Crystal record: Ti8Si7Ge (Fmmm)

The starting structure is that of TiSi (Pmm2), with 1/8 of the Si replaced by Ge in one ordered arrangement.

The geometry is from PBEsol (VASP, 500 eV cutoff) under symmetry constraints. Single-point runs followed with r2SCAN (VASP). Values from the machine-learned potential PET-MAD-S 1.6 follow a separate relaxation.

Computing times, on virtual CPUs of a shared server
Method | k-points | One run
PBEsol (VASP) | 6×6×6 | 3.5 min on 6 CPUs
r2SCAN (VASP) | 6×6×6 | 4.8 min on 8 CPUs
PET-MAD-S 1.6 | n/a | under 1 s on 1 CPU
One run is the wall time to compute the 16-atom cell from scratch, at fixed geometry with those k-points, plus any analysis of its bands, orbitals and charges, which differs between methods.

The density of states is a broadened average over interpolated bands, and can be 20% or more from the value at the Fermi level itself.

The crystal is orthorhombic (Fmmm). Its primitive cell in fractional coordinates:
a, b, c = 8.653, 8.401, 5.52 Å; α, β, γ = 73.61°, 68.65°, 37.74°
Si 0.6504 0.0996 0.4004
Si 0.4004 0.8496 0.6504
Si 0.4011 0.8504 0.1496
Si 0.1504 0.5996 0.9004
Si 0.9004 0.3496 0.1504
Si 0.8996 0.3489 0.6511
Si 0.1504 0.5996 0.4004
Ti 0.2712 0.226 0.2796
Ti 0.7751 0.7235 0.2765
Ti 0.5256 0.4757 0.5243
Ti 0.0296 0.9732 0.5212
Ti 0.7768 0.7204 0.774
Ti 0.2743 0.2244 0.7756
Ti 0.0265 0.9749 0.0251
Ti 0.524 0.4788 0.0268
Ge 0.6504 0.0996 0.9004

At 0 K, PET-MAD-S 1.6 finds no imaginary vibration in a supercell of 32 atoms.

Property | PBEsol | PET-MAD-S 1.6 | r2SCAN
Formation energy (eV/atom) | −0.606 | −0.528 | n/a
Volume per atom (Å³) | 14.30 | 14.69 | n/a
Bulk modulus (GPa) | n/a | 132 | n/a
Density of states within 0.4 eV of E_F (states/eV per atom) | 0.60 | n/a | 0.54

It has no band gap in PBEsol, and the states at the Fermi level are mainly Ti d.